Relaxed structures: GaAl5N6

One point defect at a time was put into GaAl5N6: N vacancy (site 1 of 3); Ga-on-N antisite (site 1 of 3); N vacancy (site 3 of 3). The perfect cell has 36 atoms. Its lattice was held, and the atoms relaxed.

A neutral N vacancy (site 1 of 3) in GaAl5N6 (P31m), 36-atom cell, spin-polarized, relaxed in PBE (VASP):
{"group": "R3", "cell": {"a": 9.426, "c": 15.184}, "sites": [["Al", "3a", 0, 0, 0.1691], ["Al", "3a", 0, 0, 0.4995], ["Al", "3a", 0, 0, 0.834], ["Al", "9b", 0.0002, 0.3331, 0.8334], ["Al", "9b", 0.1086, 0.2198, 0.3322], ["Al", "9b", 0.1092, 0.2205, 0.6667], ["Al", "9b", 0.1098, 0.222, 0.0001], ["Ga", "9b", 0.0004, 0.6668, 0.5002], ["N", "3a", 0, 0, 0.6256], ["N", "3a", 0, 0, 0.96], ["N", "9b", 0, 0.666, 0.2972], ["N", "9b", 0.001, 0.3334, 0.6258], ["N", "9b", 0.1045, 0.2187, 0.4584], ["N", "9b", 0.1047, 0.2187, 0.7924], ["N", "9b", 0.1049, 0.2189, 0.1266]]}

A neutral Ga-on-N antisite (site 1 of 3) in GaAl5N6 (P31m), 36-atom cell, spin-polarized, relaxed in PBE (VASP):
{"group": "R3", "cell": {"a": 9.426, "c": 15.184}, "sites": [["Al", "3a", 0, 0, 0.1299], ["Al", "3a", 0, 0, 0.4981], ["Al", "3a", 0, 0, 0.8354], ["Al", "9b", 0.0012, 0.3295, 0.169], ["Al", "9b", 0.0843, 0.5412, 0.013], ["Al", "9b", 0.1017, 0.5497, 0.6608], ["Al", "9b", 0.1085, 0.2199, 0.6676], ["Ga", "3a", 0, 0, 0.2774], ["Ga", "9b", 0.0021, 0.6737, 0.1692], ["N", "3a", 0, 0, 0.6278], ["N", "3a", 0, 0, 0.9629], ["N", "9b", 0.0003, 0.3284, 0.6266], ["N", "9b", 0.0017, 0.6726, 0.6312], ["N", "9b", 0.1025, 0.546, 0.7826], ["N", "9b", 0.1055, 0.2201, 0.7951], ["N", "9b", 0.1073, 0.5499, 0.1344]]}

A neutral N vacancy (site 3 of 3) in GaAl5N6 (P31m), 36-atom cell, spin-polarized, relaxed in PBE (VASP):
{"group": "R3m", "cell": {"a": 9.426, "c": 15.184}, "sites": [["Al", "9b", 0.1095, 0.5548, 0.3328], ["Al", "9b", 0.11, 0.555, 0.9993], ["Al", "9b", 0.1106, 0.2213, 0.0023], ["Al", "18c", 0.0021, 0.3351, 0.4998], ["Ga", "3a", 0, 0, 0.1654], ["Ga", "3a", 0, 0, 0.4992], ["Ga", "3a", 0, 0, 0.8384], ["N", "3a", 0, 0, 0.2968], ["N", "3a", 0, 0, 0.6295], ["N", "9b", 0.1028, 0.5514, 0.7943], ["N", "9b", 0.1032, 0.5516, 0.4573], ["N", "9b", 0.1046, 0.5523, 0.125], ["N", "18c", 0.0002, 0.3311, 0.9592]]}
